Crystal record: KAsSiO (R3m)

This crystal was built from NaNCO (R3m) by replacing Na by K, then replacing N by As, then replacing C by Si.

How was it computed?
We optimised the atoms and lattice with plane-wave r2SCAN in VASP, keeping the symmetry. We then ran the hybrid HSE06@PBE (GPAW) on the result. For comparison we relaxed it with PBEsol (VASP) and the machine-learned potential MACE-MPA-0.

Computing times, on virtual CPUs of a shared Intel Xeon server
Method | k-points | One run
r2SCAN (VASP) | 8×8×8 | not given
PBEsol (VASP) | 8×8×8 | not given
LAK (VASP) | 8×8×8 | not given
HSE06@PBE (GPAW) | 5×5×5 | 5.9 min on 4 CPUs
MACE-MPA-0 | n/a | under 1 s on 1 CPU
One run is the wall time to compute the 4-atom cell from scratch, at fixed geometry with those k-points, plus any analysis of its bands, orbitals and charges, which differs between methods.

The cell's proportions changed by 31% as it relaxed. A machine-learned potential finds that this structure, once disturbed, distorts and gains at least 576 meV per atom.

Where are the atoms?
The crystal is trigonal (R3m). Its primitive cell in POSCAR format:
KAsSiO
1.0
4.7477 0 0
-2.3738 -4.1116 0
0 2.7411 -6.5798
Si As O K
1 1 1 1
Direct
0.9831 0.9663 0.9494
0.0874 0.1748 0.2622
0.9041 0.8081 0.7122
0.5154 0.0308 0.5462

What does the calculation predict?
Band gap (eV): r2SCAN gives 0.82, HSE06@PBE gives 1.30, PBEsol gives 0.41
Formation energy (eV/atom): r2SCAN gives −0.681, PBEsol gives −0.530, MACE-MPA-0 gives −0.587
Volume per atom (Å³): r2SCAN gives 32.11, PBEsol gives 31.55, MACE-MPA-0 gives 35.04
Harmonic-mean electron mass (m_e): r2SCAN gives 0.404, PBEsol gives 0.329
Harmonic-mean hole mass (m_e): r2SCAN gives 1.08, PBEsol gives 0.99

In r2SCAN the gap is indirect; the valence edge is mainly As p.

What is known of its stability?
At 0 K, MACE-MPA-0 finds it unstable, with imaginary vibration at the zone centre (down to 58i cm⁻¹).